Relaxed structures: SnBi2Te4

A uniaxial stress strained SnBi2Te4 along [001]. Positive strain is tensile. The atoms and the rest of the lattice relaxed, so that the only stress is the imposed one.

SnBi2Te4 (I-4m2), -1% uniaxial strain along [001], relaxed in PBE (GPAW):
{"group": "I-4m2", "cell": {"a": 6.325, "c": 12.449}, "sites": [["Bi", "2b", 0, 0, 0.5], ["Bi", "2d", 0, 0.5, 0.75], ["Sn", "2a", 0, 0, 0], ["Te", "4e", 0, 0, 0.2499], ["Te", "4f", 0, 0.5, 0.0029]]}

SnBi2Te4 (I-4m2), -0.5% uniaxial strain along [001], relaxed in PBE (GPAW):
{"group": "I-4m2", "cell": {"a": 6.323, "c": 12.512}, "sites": [["Bi", "2b", 0, 0, 0.5], ["Bi", "2d", 0, 0.5, 0.75], ["Sn", "2a", 0, 0, 0], ["Te", "4e", 0, 0, 0.2501], ["Te", "4f", 0, 0.5, 0.0017]]}

SnBi2Te4 (I-4m2), +0.5% uniaxial strain along [001], relaxed in PBE (GPAW):
{"group": "I-4m2", "cell": {"a": 6.321, "c": 12.638}, "sites": [["Bi", "2b", 0, 0, 0.5], ["Bi", "2d", 0, 0.5, 0.75], ["Sn", "2a", 0, 0, 0], ["Te", "4e", 0, 0, 0.2506], ["Te", "4f", 0, 0.5, 0.5006]]}

SnBi2Te4 (I-4m2), +1% uniaxial strain along [001], relaxed in PBE (GPAW):
{"group": "I-4m2", "cell": {"a": 6.32, "c": 12.701}, "sites": [["Bi", "2b", 0, 0, 0.5], ["Bi", "2d", 0, 0.5, 0.75], ["Sn", "2a", 0, 0, 0], ["Te", "4e", 0, 0, 0.2509], ["Te", "4f", 0, 0.5, 0.5018]]}

SnBi2Te4 (I-4m2), +1% uniaxial strain along [001], other dimensions held, relaxed in PBE (GPAW):
{"group": "I-4m2", "cell": {"a": 6.322, "c": 12.701}, "sites": [["Bi", "2b", 0, 0, 0.5], ["Bi", "2d", 0, 0.5, 0.75], ["Sn", "2a", 0, 0, 0], ["Te", "4e", 0, 0, 0.251], ["Te", "4f", 0, 0.5, 0.5018]]}
